Computed properties of Li3In2Bi2 (C2/m)

The starting structure is that of Ni3Sn4 (C2/m), with Sn replaced by equal parts of In and Bi and Ni replaced by Li in one ordered arrangement.

How was it computed?
The geometry is from PBEsol (GPAW, 550 eV cutoff) under symmetry constraints. Values from the machine-learned potential PET-MAD-S 1.6 follow a separate relaxation.

Computing times, on virtual CPUs of a shared server
Method | k-points | One run
PBEsol (GPAW) | 9×9×7 | 2.3 min on 6 CPUs
r2SCAN (GPAW) | 9×9×7 | 6.6 min on 8 CPUs
PET-MAD-S 1.6 | n/a | under 1 s on 1 CPU
One run is the wall time to compute the 7-atom cell from scratch, at fixed geometry with those k-points, plus any analysis of its bands, orbitals and charges, which differs between methods.

A machine-learned potential finds that this structure, once disturbed, distorts and gains at least 35 meV per atom. The density of states is a broadened average over interpolated bands, and can be 20% or more from the value at the Fermi level itself.

What does the calculation predict?
Property | PBEsol | PET-MAD-S 1.6
Formation energy (eV/atom) | −0.205 | −0.222
Volume per atom (Å³) | 23.11 | 24.07
Density of states at E_F (states/eV per atom) | 0.30 | n/a

It has no band gap in PBEsol, and the states at the Fermi level are mainly Bi p and In p. Local-orbital vdW-DF in the program SIESTA disagrees on the volume per atom, giving 26.90 Å³.

What is known of its stability?
At 0 K, PET-MAD-S 1.6 finds almost no stiffness against one strain.

Where are the atoms?
The crystal is monoclinic, C2/m (No. 12), with a = 13.595 Å, b = 4.508 Å, c = 5.647 Å, β = 110.8°. Its sites are Li 2a (0, 0, 0), 4i (0.2080, 0, 0.316); In 4i (0.1724, 0, 0.789); Bi 4i (0.5798, 0, 0.344).